Relaxed structures: Y4Au3Zn

One point defect at a time was put into Y4Au3Zn: Zn vacancy; Au-on-Zn antisite; Au vacancy (8-fold site). The perfect cell has 32 atoms. Its lattice was held, and the atoms relaxed.

A neutral Zn vacancy in Y4Au3Zn (P4/mmm), 32-atom cell, relaxed in r2SCAN:
{"group": "I4/mmm", "cell": {"a": 7.181, "c": 28.44}, "sites": [["Au", "4d", 0, 0.5, 0.25], ["Au", "4e", 0, 0, 0.116], ["Au", "4e", 0, 0, 0.2551], ["Au", "4e", 0, 0, 0.3734], ["Au", "8g", 0, 0.5, 0.1227], ["Y", "16m", 0.2466, 0.2466, 0.4389], ["Y", "16m", 0.2473, 0.2473, 0.1867], ["Zn", "2a", 0, 0, 0], ["Zn", "4c", 0, 0.5, 0]]}

A neutral Zn vacancy in Y4Au3Zn (P4/mmm), 32-atom cell, relaxed in PBEsol:
{"group": "I4/mmm", "cell": {"a": 7.11, "c": 28.115}, "sites": [["Au", "4d", 0, 0.5, 0.25], ["Au", "4e", 0, 0, 0.1158], ["Au", "4e", 0, 0, 0.2553], ["Au", "4e", 0, 0, 0.3728], ["Au", "8g", 0, 0.5, 0.1222], ["Y", "16m", 0.2461, 0.2461, 0.4391], ["Y", "16m", 0.2467, 0.2467, 0.1866], ["Zn", "2a", 0, 0, 0], ["Zn", "4c", 0, 0.5, 0]]}

A neutral Au-on-Zn antisite in Y4Au3Zn (P4/mmm), 32-atom cell, relaxed in r2SCAN:
{"group": "I4/mmm", "cell": {"a": 7.181, "c": 28.44}, "sites": [["Au", "2b", 0, 0, 0.5], ["Au", "4d", 0, 0.5, 0.25], ["Au", "4e", 0, 0, 0.1225], ["Au", "4e", 0, 0, 0.2513], ["Au", "4e", 0, 0, 0.3729], ["Au", "8g", 0, 0.5, 0.122], ["Y", "16m", 0.2488, 0.2488, 0.187], ["Y", "16m", 0.2497, 0.2497, 0.4382], ["Zn", "2a", 0, 0, 0], ["Zn", "4c", 0, 0.5, 0]]}

A neutral Au-on-Zn antisite in Y4Au3Zn (P4/mmm), 32-atom cell, relaxed in PBEsol:
{"group": "I4/mmm", "cell": {"a": 7.11, "c": 28.115}, "sites": [["Au", "2b", 0, 0, 0.5], ["Au", "4d", 0, 0.5, 0.25], ["Au", "4e", 0, 0, 0.1218], ["Au", "4e", 0, 0, 0.2515], ["Au", "4e", 0, 0, 0.3732], ["Au", "8g", 0, 0.5, 0.1221], ["Y", "16m", 0.2486, 0.2486, 0.1869], ["Y", "16m", 0.2496, 0.2496, 0.4383], ["Zn", "2a", 0, 0, 0], ["Zn", "4c", 0, 0.5, 0]]}

A neutral Au vacancy (8-fold site) in Y4Au3Zn (P4/mmm), 32-atom cell, relaxed in r2SCAN:
{"group": "I4/mmm", "cell": {"a": 7.181, "c": 28.44}, "sites": [["Au", "2a", 0, 0, 0], ["Au", "4c", 0, 0.5, 0], ["Au", "4e", 0, 0, 0.1248], ["Au", "4e", 0, 0, 0.3755], ["Au", "8g", 0, 0.5, 0.1276], ["Y", "16m", 0.2485, 0.2485, 0.4377], ["Y", "16m", 0.2495, 0.2495, 0.1879], ["Zn", "4d", 0, 0.5, 0.25], ["Zn", "4e", 0, 0, 0.2513]]}

A neutral Au vacancy (8-fold site) in Y4Au3Zn (P4/mmm), 32-atom cell, relaxed in PBEsol:
{"group": "I4/mmm", "cell": {"a": 7.11, "c": 28.115}, "sites": [["Au", "2a", 0, 0, 0], ["Au", "4c", 0, 0.5, 0], ["Au", "4e", 0, 0, 0.1243], ["Au", "4e", 0, 0, 0.374], ["Au", "8g", 0, 0.5, 0.1273], ["Y", "16m", 0.248, 0.248, 0.4376], ["Y", "16m", 0.249, 0.249, 0.1881], ["Zn", "4d", 0, 0.5, 0.25], ["Zn", "4e", 0, 0, 0.2517]]}
